Crystal record: Pb2MnN2 (I4/mmm)

The starting structure is that of Sr2NiN2 (I4mm), with Sr replaced by Pb and Ni replaced by Mn.

How was it computed?
rev-vdW-DF2: plane-wave DFT (VASP), gave the structure

Computing times, on virtual CPUs of a shared server
Method | k-points | One run
rev-vdW-DF2 (VASP) | 11×11×11 | 2 min on 8 CPUs
r2SCAN+rVV10 (VASP) | 11×11×11 | 12 min on 6 CPUs
One run is the wall time to compute the 5-atom cell from scratch, at fixed geometry with those k-points, plus any analysis of its bands, orbitals and charges, which differs between methods.

A machine-learned potential finds that this structure, once disturbed, distorts and gains at least 217 meV per atom. The density of states is a broadened average over interpolated bands, and can be 20% or more from the value at the Fermi level itself. The formation energy's elemental references include antiferromagnetic fcc Mn. Bulk Pb2MnN2 was computed with parallel spins. At its relaxed geometry under PBEsol, one antiparallel start ends about 45 meV per magnetic atom higher, and no other order was tried.

What does the calculation predict?
Method | Formation energy (eV/atom) | Spin moment per atom (μB) | Volume per atom (Å³) | Density of states at E_F (states/eV per atom)
rev-vdW-DF2 | 0.509 | 0.60 | 19.10 | 0.27

It has no band gap in rev-vdW-DF2, and the states at the Fermi level are mainly Mn d and N p.

What is known of its stability?
In rev-vdW-DF2 it is unstable against its elements.

Where are the atoms?
The crystal is tetragonal (I4/mmm). Its primitive cell in POSCAR format:
Pb2MnN2
1.0
0 -3.5373 0
-3.5373 0 0
1.7687 -1.7687 -7.6307
N Mn Pb
2 1 2
Direct
0.8874 0.1126 0.2252
0.1237 0.8763 0.7527
0.0055 0.9945 0.9889
0.3555 0.6445 0.2889
0.6555 0.3445 0.6889